Relaxed structures: MnFe

The outermost plane of Mn on both faces of a (101) film of MnFe was replaced by Co, Pd or Pt. The film has 8 atoms in its cell. They relaxed, at the in-plane lattice that an earlier step gave it.

A (101) film of MnFe, about 8 Å thick ({111} on the underlying cubic axes), relaxed in PBEsol (VASP) (doubtful):
8
Lattice="4.1997 0 0 0 2.4247 0 0 0 18.9393" pbc="T T F"
Fe 2.803 0 6.565
Mn 0.697 1.212 6.588
Fe 1.371 0 8.434
Mn 3.504 1.212 8.412
Fe 0.029 0 10.506
Mn 2.095 1.212 10.527
Fe 2.796 0 12.375
Mn 0.703 1.212 12.351

A (101) film of MnFe, about 8 Å thick ({111} on the underlying cubic axes), with Co for the outermost Mn, spin-polarized, relaxed in PBEsol (VASP) (doubtful):
8
Lattice="4.1997 0 0 0 2.4247 0 0 0 18.8079" pbc="T T F"
Co 0.676 1.212 6.435
Fe 2.79 0 6.473
Fe 1.388 0 8.4
Mn 3.497 1.212 8.411
Fe 0.012 0 10.408
Mn 2.103 1.212 10.397
Fe 2.81 0 12.334
Co 0.724 1.212 12.373

A (101) film of MnFe, about 8 Å thick ({111} on the underlying cubic axes), with Pd for the outermost Mn, spin-polarized, relaxed in PBEsol (VASP) (doubtful):
8
Lattice="4.1997 0 0 0 2.4247 0 0 0 18.8079" pbc="T T F"
Pd 0.692 1.212 6.124
Fe 2.793 0 6.5
Fe 1.364 0 8.397
Mn 3.474 1.212 8.466
Mn 2.126 1.212 10.342
Fe 0.036 0 10.411
Fe 2.807 0 12.308
Pd 0.708 1.212 12.684

A (101) film of MnFe, about 8 Å thick ({111} on the underlying cubic axes), with Pt for the outermost Mn, spin-polarized, relaxed in PBEsol (VASP) (doubtful):
8
Lattice="4.1997 0 0 0 2.4247 0 0 0 18.8079" pbc="T T F"
Pt 0.68 1.212 6.18
Fe 2.78 0 6.461
Fe 1.369 0 8.405
Mn 3.461 1.212 8.457
Fe 0.031 0 10.403
Mn 2.138 1.212 10.351
Fe 2.82 0 12.347
Pt 0.72 1.212 12.628
